BGa2Sb3As6 (P3m1)

BGa2Sb3As6 was derived from InGa2Al3As6 (P3m1; itself made from AlAs by substitution) by replacing Al by Sb, then replacing In by B.

How was it computed?
The geometry is from r2SCAN+D3(BJ) (VASP, 520 eV cutoff) under symmetry constraints. Single-point runs followed with the hybrid HSE06+D3(BJ) (VASP). Values from rev-vdW-DF2 (VASP) follow a separate relaxation.

Computing times, on virtual CPUs of a shared Intel Xeon server
Method | k-points | One run
r2SCAN+D3(BJ) (VASP) | 9×9×2 | 5 min on 4 CPUs
rev-vdW-DF2 (VASP) | 9×9×2 | 2.5 min on 8 CPUs
r2SCAN-L (VASP) | 9×9×2 | 10 min on 2 CPUs
HSE06+D3(BJ) (VASP) | 8×8×2 | 21 min on 16 CPUs
One run is the wall time to compute the 12-atom cell from scratch, at fixed geometry with those k-points, plus any analysis of its bands, orbitals and charges, which differs between methods. HSE06+D3(BJ) (VASP) takes its exact exchange from every second k-point along each axis.

A machine-learned potential finds that this structure, once disturbed, distorts and gains at least 79 meV per atom. HSE06+D3(BJ) tends to make a metal's bands too wide and its moments too large, so a GGA is often nearer to measurement. The density of states is a broadened average over interpolated bands, and can be 20% or more from the value at the Fermi level itself.

What does the calculation predict?
Method | Formation energy (eV/atom) | Volume per atom (Å³) | Density of states within 0.4 eV of E_F (states/eV per atom)
r2SCAN+D3(BJ) | 0.084 | 25.93 | 0.28
HSE06+D3(BJ) | n/a | n/a | 0.22
rev-vdW-DF2 | 0.136 | 26.17 | 0.30

It has no band gap in r2SCAN+D3(BJ). It has none in HSE06+D3(BJ) either.

What is known of its stability?
In r2SCAN+D3(BJ) it is unstable against its elements.

Where are the atoms?
data_BGa2Sb3As6
_symmetry_space_group_name_H-M 'P3m1'
_symmetry_Int_Tables_number 156
_cell_length_a 3.79
_cell_length_b 3.79
_cell_length_c 25.014
_cell_angle_alpha 90
_cell_angle_beta 90
_cell_angle_gamma 120
loop_
_atom_site_label
_atom_site_fract_x
_atom_site_fract_y
_atom_site_fract_z
Sb1 0.3333 0.6667 0.2898
Sb2 0.6667 0.3333 0.4981
Sb3 0.3333 0.6667 0.7103
Ga1 0.6667 0.3333 0.1286
Ga2 0.6667 0.3333 0.883
As1 0.3333 0.6667 0.092
As2 0.6667 0.3333 0.2284
As3 0.3333 0.6667 0.4377
As4 0.6667 0.3333 0.6498
As5 0.3333 0.6667 0.8439
As6 0.6667 0.3333 0.9823
B1 0.3333 0.6667 0.008